Relaxed structures: Pb3HfZrTiO9

In Pb3HfZrTiO9, every Ti atom was replaced by Nb, Ru or Sn. Each began in the structure of Pb3HfZrTiO9, and the atoms and the lattice relaxed within its symmetry.

Pb3HfZrNbO9 (P3m1), held on the lattice of Pb3HfZrTiO9, relaxed in PBEsol (VASP):
{"group": "P3m1", "cell": {"a": 5.741, "c": 7.132}, "sites": [["Hf", "1c", "2/3", "1/3", 0.6737], ["Nb", "1b", "1/3", "2/3", 0.3444], ["O", "3d", 0.1748, 0.3495, 0.167], ["O", "3d", 0.3237, 0.1619, 0.8247], ["O", "3d", 0.5019, 0.0039, 0.4901], ["Pb", "1a", 0, 0, 0.5501], ["Pb", "1b", "1/3", "2/3", 0.8782], ["Pb", "1c", "2/3", "1/3", 0.2086], ["Zr", "1a", 0, 0, 0.015]]}
